Relaxed structures: Pd3In

In Pd3In, one In atom in 8 was replaced by Ge or Sb. All runs used one cell of 32 atoms, in which the atoms and the lattice relaxed.

Pd3In (Pm-3m), relaxed in optPBE-vdW (VASP):
{"group": "Pm-3m", "cell": {"a": 4.053}, "sites": [["In", "1a", 0, 0, 0], ["Pd", "3c", 0, 0.5, 0.5]]}

Pd3In (Pm-3m), relaxed in r2SCAN+D3(BJ)-ATM (our DFT code):
{"group": "Pm-3m", "cell": {"a": 3.986}, "sites": [["In", "1a", 0, 0, 0], ["Pd", "3c", 0, 0.5, 0.5]]}

Pd3In (Pm-3m), relaxed in HSE12 (our DFT code):
{"group": "Pm-3m", "cell": {"a": 4.001}, "sites": [["In", "1a", 0, 0, 0], ["Pd", "3c", 0, 0.5, 0.5]]}

Ge substituting for In in Pd3In (Pm-3m), 1 in 8, relaxed in r2SCAN (our DFT code):
{"group": "Pm-3m", "cell": {"a": 7.973}, "sites": [["Ge", "1a", 0, 0, 0], ["In", "1b", 0.5, 0.5, 0.5], ["In", "3c", 0, 0.5, 0.5], ["In", "3d", 0, 0, 0.5], ["Pd", "12i", 0, 0.2462, 0.2462], ["Pd", "12j", 0.2489, 0.2489, 0.5]]}

Ge substituting for In in Pd3In (Pm-3m), 1 in 8, relaxed in PBEsol (our DFT code):
{"group": "Pm-3m", "cell": {"a": 7.916}, "sites": [["Ge", "1a", 0, 0, 0], ["In", "1b", 0.5, 0.5, 0.5], ["In", "3c", 0, 0.5, 0.5], ["In", "3d", 0, 0, 0.5], ["Pd", "12i", 0, 0.2462, 0.2462], ["Pd", "12j", 0.2489, 0.2489, 0.5]]}

Ge substituting for In in Pd3In (Pm-3m), 1 in 8, relaxed in optPBE-vdW (VASP):
{"group": "Pm-3m", "cell": {"a": 8.081}, "sites": [["Ge", "1a", 0, 0, 0], ["In", "1b", 0.5, 0.5, 0.5], ["In", "3c", 0, 0.5, 0.5], ["In", "3d", 0, 0, 0.5], ["Pd", "12i", 0, 0.2464, 0.2464], ["Pd", "12j", 0.2489, 0.2489, 0.5]]}

Ge substituting for In in Pd3In (Pm-3m), 1 in 8, relaxed in r2SCAN+D3(BJ)-ATM (our DFT code):
{"group": "Pm-3m", "cell": {"a": 7.948}, "sites": [["Ge", "1a", 0, 0, 0], ["In", "1b", 0.5, 0.5, 0.5], ["In", "3c", 0, 0.5, 0.5], ["In", "3d", 0, 0, 0.5], ["Pd", "12i", 0, 0.2462, 0.2462], ["Pd", "12j", 0.2489, 0.2489, 0.5]]}

Ge substituting for In in Pd3In (Pm-3m), 1 in 8, relaxed in HSE12 (our DFT code):
{"group": "Pm-3m", "cell": {"a": 7.974}, "sites": [["Ge", "1a", 0, 0, 0], ["In", "1b", 0.5, 0.5, 0.5], ["In", "3c", 0, 0.5, 0.5], ["In", "3d", 0, 0, 0.5], ["Pd", "12i", 0, 0.2458, 0.2458], ["Pd", "12j", 0.2488, 0.2488, 0.5]]}

Ge substituting for In in Pd3In (Pm-3m), 1 in 8, relaxed in HSE06 (our DFT code):
{"group": "Pm-3m", "cell": {"a": 7.979}, "sites": [["Ge", "1a", 0, 0, 0], ["In", "1b", 0.5, 0.5, 0.5], ["In", "3c", 0, 0.5, 0.5], ["In", "3d", 0, 0, 0.5], ["Pd", "12i", 0, 0.2459, 0.2459], ["Pd", "12j", 0.2488, 0.2488, 0.5]]}

Sb substituting for In in Pd3In (Pm-3m), 1 in 8, relaxed in r2SCAN (our DFT code):
{"group": "Pm-3m", "cell": {"a": 8.001}, "sites": [["In", "1b", 0.5, 0.5, 0.5], ["In", "3c", 0, 0.5, 0.5], ["In", "3d", 0, 0, 0.5], ["Pd", "12i", 0, 0.2492, 0.2492], ["Pd", "12j", 0.2497, 0.2497, 0.5], ["Sb", "1a", 0, 0, 0]]}

Sb substituting for In in Pd3In (Pm-3m), 1 in 8, relaxed in PBEsol (our DFT code):
{"group": "Pm-3m", "cell": {"a": 7.943}, "sites": [["In", "1b", 0.5, 0.5, 0.5], ["In", "3c", 0, 0.5, 0.5], ["In", "3d", 0, 0, 0.5], ["Pd", "12i", 0, 0.2492, 0.2492], ["Pd", "12j", 0.2497, 0.2497, 0.5], ["Sb", "1a", 0, 0, 0]]}

Sb substituting for In in Pd3In (Pm-3m), 1 in 8, relaxed in optPBE-vdW (VASP):
{"group": "Pm-3m", "cell": {"a": 8.109}, "sites": [["In", "1b", 0.5, 0.5, 0.5], ["In", "3c", 0, 0.5, 0.5], ["In", "3d", 0, 0, 0.5], ["Pd", "12i", 0, 0.2495, 0.2495], ["Pd", "12j", 0.2497, 0.2497, 0.5], ["Sb", "1a", 0, 0, 0]]}

Sb substituting for In in Pd3In (Pm-3m), 1 in 8, relaxed in r2SCAN+D3(BJ)-ATM (our DFT code):
{"group": "Pm-3m", "cell": {"a": 7.975}, "sites": [["In", "1b", 0.5, 0.5, 0.5], ["In", "3c", 0, 0.5, 0.5], ["In", "3d", 0, 0, 0.5], ["Pd", "12i", 0, 0.2493, 0.2493], ["Pd", "12j", 0.2497, 0.2497, 0.5], ["Sb", "1a", 0, 0, 0]]}

Sb substituting for In in Pd3In (Pm-3m), 1 in 8, relaxed in HSE12 (our DFT code):
{"group": "Pm-3m", "cell": {"a": 7.998}, "sites": [["In", "1b", 0.5, 0.5, 0.5], ["In", "3c", 0, 0.5, 0.5], ["In", "3d", 0, 0, 0.5], ["Pd", "12i", 0, 0.2484, 0.2484], ["Pd", "12j", 0.2496, 0.2496, 0.5], ["Sb", "1a", 0, 0, 0]]}

Sb substituting for In in Pd3In (Pm-3m), 1 in 8, relaxed in HSE06 (our DFT code):
{"group": "Pm-3m", "cell": {"a": 8.005}, "sites": [["In", "1b", 0.5, 0.5, 0.5], ["In", "3c", 0, 0.5, 0.5], ["In", "3d", 0, 0, 0.5], ["Pd", "12i", 0, 0.2485, 0.2485], ["Pd", "12j", 0.2496, 0.2496, 0.5], ["Sb", "1a", 0, 0, 0]]}
